Relaxed structures: Si

In pure Si, one Si atom in 64 was replaced by Mg, Ru or Cd. All runs used one cell of 64 atoms, in which the atoms and the lattice relaxed.

Mg substituting for Si in Si (Ia-3), 1 in 64, relaxed in r2SCAN:
{"group": "R3", "cell": {"a": 18.886, "c": 11.454}, "sites": [["Mg", "3a", 0, 0, 0.0947], ["Si", "3a", 0, 0, 0.4105], ["Si", "3a", 0, 0, 0.6256], ["Si", "3a", 0, 0, 0.8487], ["Si", "9b", 0.0012, 0.5024, 0.8965], ["Si", "9b", 0.0095, 0.1383, 0.1283], ["Si", "9b", 0.0152, 0.6327, 0.1341], ["Si", "9b", 0.0169, 0.1357, 0.6325], ["Si", "9b", 0.0199, 0.6353, 0.6365], ["Si", "9b", 0.0339, 0.2221, 0.9657], ["Si", "9b", 0.0341, 0.2181, 0.4662], ["Si", "9b", 0.0466, 0.346, 0.7027], ["Si", "9b", 0.0501, 0.8488, 0.7004], ["Si", "9b", 0.0518, 0.3494, 0.202], ["Si", "9b", 0.0524, 0.8574, 0.1994], ["Si", "9b", 0.1321, 0.1145, 0.3678], ["Si", "9b", 0.1336, 0.1164, 0.8669], ["Si", "9b", 0.1496, 0.6999, 0.1997], ["Si", "9b", 0.1545, 0.7008, 0.7041], ["Si", "9b", 0.1657, 0.8319, 0.9368], ["Si", "9b", 0.1662, 0.8327, 0.4327], ["Si", "9b", 0.1667, 0.3346, 0.7336], ["Si", "9b", 0.1809, 0.4643, 0.9676], ["Si", "9b", 0.1812, 0.4651, 0.4666]]}

Mg substituting for Si in Si (Ia-3), 1 in 64, relaxed in PBEsol:
{"group": "R3", "cell": {"a": 18.747, "c": 11.388}, "sites": [["Mg", "3a", 0, 0, 0.0963], ["Si", "3a", 0, 0, 0.4111], ["Si", "3a", 0, 0, 0.6267], ["Si", "3a", 0, 0, 0.8484], ["Si", "9b", 0.0003, 0.5027, 0.6049], ["Si", "9b", 0.0026, 0.5041, 0.8931], ["Si", "9b", 0.0049, 0.1371, 0.126], ["Si", "9b", 0.0132, 0.6315, 0.1346], ["Si", "9b", 0.0164, 0.1353, 0.6311], ["Si", "9b", 0.0215, 0.637, 0.6389], ["Si", "9b", 0.0338, 0.2228, 0.964], ["Si", "9b", 0.0343, 0.219, 0.4663], ["Si", "9b", 0.0455, 0.3437, 0.7049], ["Si", "9b", 0.0492, 0.8474, 0.7004], ["Si", "9b", 0.0512, 0.3468, 0.2041], ["Si", "9b", 0.0527, 0.8603, 0.1995], ["Si", "9b", 0.1318, 0.1138, 0.3681], ["Si", "9b", 0.1329, 0.117, 0.8672], ["Si", "9b", 0.1499, 0.7004, 0.199], ["Si", "9b", 0.1584, 0.7023, 0.7064], ["Si", "9b", 0.1663, 0.8324, 0.4321], ["Si", "9b", 0.1669, 0.3347, 0.7321], ["Si", "9b", 0.1784, 0.4621, 0.9677], ["Si", "9b", 0.1807, 0.465, 0.4653]]}

Ru substituting for Si in Si (Ia-3), 1 in 64, relaxed in r2SCAN:
{"group": "R3", "cell": {"a": 18.797, "c": 11.44}, "sites": [["Ru", "3a", 0, 0, 0.1482], ["Si", "3a", 0, 0, 0.3845], ["Si", "3a", 0, 0, 0.5893], ["Si", "3a", 0, 0, 0.9445], ["Si", "9b", 0.0006, 0.5003, 0.5997], ["Si", "9b", 0.0015, 0.5011, 0.397], ["Si", "9b", 0.0025, 0.5007, 0.898], ["Si", "9b", 0.0134, 0.1302, 0.1279], ["Si", "9b", 0.014, 0.632, 0.6317], ["Si", "9b", 0.0158, 0.1318, 0.6299], ["Si", "9b", 0.0176, 0.6334, 0.1332], ["Si", "9b", 0.0339, 0.2155, 0.9624], ["Si", "9b", 0.0342, 0.2168, 0.4651], ["Si", "9b", 0.0474, 0.851, 0.1984], ["Si", "9b", 0.0488, 0.8511, 0.7028], ["Si", "9b", 0.0495, 0.3491, 0.1979], ["Si", "9b", 0.0511, 0.3507, 0.6976], ["Si", "9b", 0.1291, 0.1151, 0.8736], ["Si", "9b", 0.1351, 0.1161, 0.3668], ["Si", "9b", 0.1482, 0.7004, 0.6988], ["Si", "9b", 0.1517, 0.7023, 0.2023], ["Si", "9b", 0.1667, 0.8329, 0.4342], ["Si", "9b", 0.1801, 0.4646, 0.9624], ["Si", "9b", 0.1867, 0.4691, 0.4647]]}

Ru substituting for Si in Si (Ia-3), 1 in 64, relaxed in PBEsol:
{"group": "R3", "cell": {"a": 18.655, "c": 11.376}, "sites": [["Ru", "3a", 0, 0, 0.1534], ["Si", "3a", 0, 0, 0.3802], ["Si", "3a", 0, 0, 0.5865], ["Si", "3a", 0, 0, 0.9477], ["Si", "9b", 0.0015, 0.5008, 0.6028], ["Si", "9b", 0.002, 0.5013, 0.3974], ["Si", "9b", 0.004, 0.5018, 0.8962], ["Si", "9b", 0.0091, 0.1275, 0.1261], ["Si", "9b", 0.0139, 0.632, 0.6322], ["Si", "9b", 0.0148, 0.1311, 0.6281], ["Si", "9b", 0.0167, 0.6331, 0.1335], ["Si", "9b", 0.0336, 0.2142, 0.9612], ["Si", "9b", 0.0346, 0.217, 0.4646], ["Si", "9b", 0.047, 0.8529, 0.198], ["Si", "9b", 0.0482, 0.8504, 0.7037], ["Si", "9b", 0.0486, 0.347, 0.1985], ["Si", "9b", 0.0507, 0.3496, 0.6977], ["Si", "9b", 0.1276, 0.1148, 0.8741], ["Si", "9b", 0.1355, 0.1159, 0.3676], ["Si", "9b", 0.1503, 0.7016, 0.6997], ["Si", "9b", 0.1529, 0.7034, 0.2036], ["Si", "9b", 0.1667, 0.8328, 0.435], ["Si", "9b", 0.1776, 0.4628, 0.9614], ["Si", "9b", 0.1863, 0.4689, 0.4627]]}

Cd substituting for Si in Si (Ia-3), 1 in 64, relaxed in r2SCAN:
{"group": "R3", "cell": {"a": 18.887, "c": 11.454}, "sites": [["Cd", "3a", 0, 0, 0.103], ["Si", "3a", 0, 0, 0.4102], ["Si", "3a", 0, 0, 0.6255], ["Si", "3a", 0, 0, 0.8546], ["Si", "9b", 0.0004, 0.5018, 0.8974], ["Si", "9b", 0.0123, 0.1393, 0.1289], ["Si", "9b", 0.0156, 0.6329, 0.134], ["Si", "9b", 0.0166, 0.1353, 0.6324], ["Si", "9b", 0.0186, 0.6346, 0.6355], ["Si", "9b", 0.0338, 0.2179, 0.4661], ["Si", "9b", 0.0343, 0.2215, 0.9648], ["Si", "9b", 0.0473, 0.3468, 0.7022], ["Si", "9b", 0.0503, 0.8491, 0.7], ["Si", "9b", 0.0514, 0.3492, 0.2018], ["Si", "9b", 0.0519, 0.8549, 0.2003], ["Si", "9b", 0.1322, 0.1147, 0.3678], ["Si", "9b", 0.1335, 0.117, 0.8668], ["Si", "9b", 0.15, 0.7, 0.1997], ["Si", "9b", 0.153, 0.7002, 0.7032], ["Si", "9b", 0.1659, 0.8318, 0.9352], ["Si", "9b", 0.1662, 0.8328, 0.4337], ["Si", "9b", 0.1669, 0.3345, 0.7321], ["Si", "9b", 0.1811, 0.4646, 0.9668], ["Si", "9b", 0.1818, 0.4654, 0.4667]]}

Cd substituting for Si in Si (Ia-3), 1 in 64, relaxed in PBEsol:
{"group": "R3", "cell": {"a": 18.755, "c": 11.382}, "sites": [["Cd", "3a", 0, 0, 0.8529], ["Si", "3a", 0, 0, 0.1608], ["Si", "3a", 0, 0, 0.3775], ["Si", "3a", 0, 0, 0.6043], ["Si", "9b", 0.0014, 0.5032, 0.6444], ["Si", "9b", 0.0083, 0.1374, 0.8764], ["Si", "9b", 0.0139, 0.6318, 0.8842], ["Si", "9b", 0.016, 0.1349, 0.3811], ["Si", "9b", 0.02, 0.636, 0.3875], ["Si", "9b", 0.034, 0.2185, 0.2158], ["Si", "9b", 0.0341, 0.2221, 0.7137], ["Si", "9b", 0.0463, 0.3447, 0.4542], ["Si", "9b", 0.0495, 0.8479, 0.4502], ["Si", "9b", 0.051, 0.3471, 0.9537], ["Si", "9b", 0.0522, 0.8573, 0.9502], ["Si", "9b", 0.1316, 0.1143, 0.118], ["Si", "9b", 0.1329, 0.1174, 0.6173], ["Si", "9b", 0.1504, 0.7003, 0.9492], ["Si", "9b", 0.1564, 0.7017, 0.4553], ["Si", "9b", 0.1646, 0.8311, 0.6872], ["Si", "9b", 0.1664, 0.8326, 0.1834], ["Si", "9b", 0.1669, 0.3344, 0.4812], ["Si", "9b", 0.1794, 0.4632, 0.7165], ["Si", "9b", 0.1812, 0.4653, 0.2154]]}
